Monoclinic CdHgZnTe3 from first principles

The starting structure is that of ZnTe (F-43m), with 1/3 of the Zn replaced by Cd and 1/3 of the Zn replaced by Hg in one ordered arrangement.

r2SCAN: meta-GGA DFT (VASP), gave the structure
HSE06@PBE: hybrid DFT (GPAW), at the r2SCAN geometry
PBEsol: plane-wave DFT (VASP), relaxed for itself

Computing times, on virtual CPUs of a shared server
Method | k-points | One run
r2SCAN (VASP) | 6×6×4 | not given
r2SCAN (GPAW) | 6×6×4 | 7.8 min on 8 CPUs
PBEsol (VASP) | 6×6×4 | not given
r2SCAN+rVV10 (VASP) | 6×6×4 | not given
HSE06@PBE (GPAW) | 3×3×3 | 3.6 min on 2 CPUs
One run is the wall time to compute the 6-atom cell from scratch, at fixed geometry with those k-points, plus any analysis of its bands, orbitals and charges, which differs between methods.

Spin-orbit coupling is left out of the properties listed below, though the crystal holds Hg and Te.

data_CdHgZnTe3
_symmetry_space_group_name_H-M 'Cm'
_symmetry_Int_Tables_number 8
_cell_length_a 15.031
_cell_length_b 4.524
_cell_length_c 6.43
_cell_angle_alpha 90
_cell_angle_beta 115.31
_cell_angle_gamma 90
loop_
_atom_site_label
_atom_site_fract_x
_atom_site_fract_y
_atom_site_fract_z
Zn1 0.3338 0 0.8335
Cd1 0.6696 0 0.1698
Te1 0.4931 0 0.7575
Te2 0.8328 0 0.0571
Te3 0.1743 0 0.4377
Hg1 0.9963 0 0.4943

Band gap (eV): r2SCAN gives 0.68, HSE06@PBE gives 1.00, PBEsol gives 0.25
Formation energy (eV/atom): r2SCAN gives −0.433, PBEsol gives −0.300
Volume per atom (Å³): r2SCAN gives 32.94, PBEsol gives 32.08
Harmonic-mean electron mass (m_e): r2SCAN gives 0.058
Harmonic-mean hole mass (m_e): r2SCAN gives 0.14

In r2SCAN the gap is direct; the valence edge is mainly Te p; the conduction edge is mainly Te s and Hg s.

At 0 K, the machine-learned potential MACE-MPA-0+D3(BJ) finds no imaginary vibration in a supercell of 48 atoms.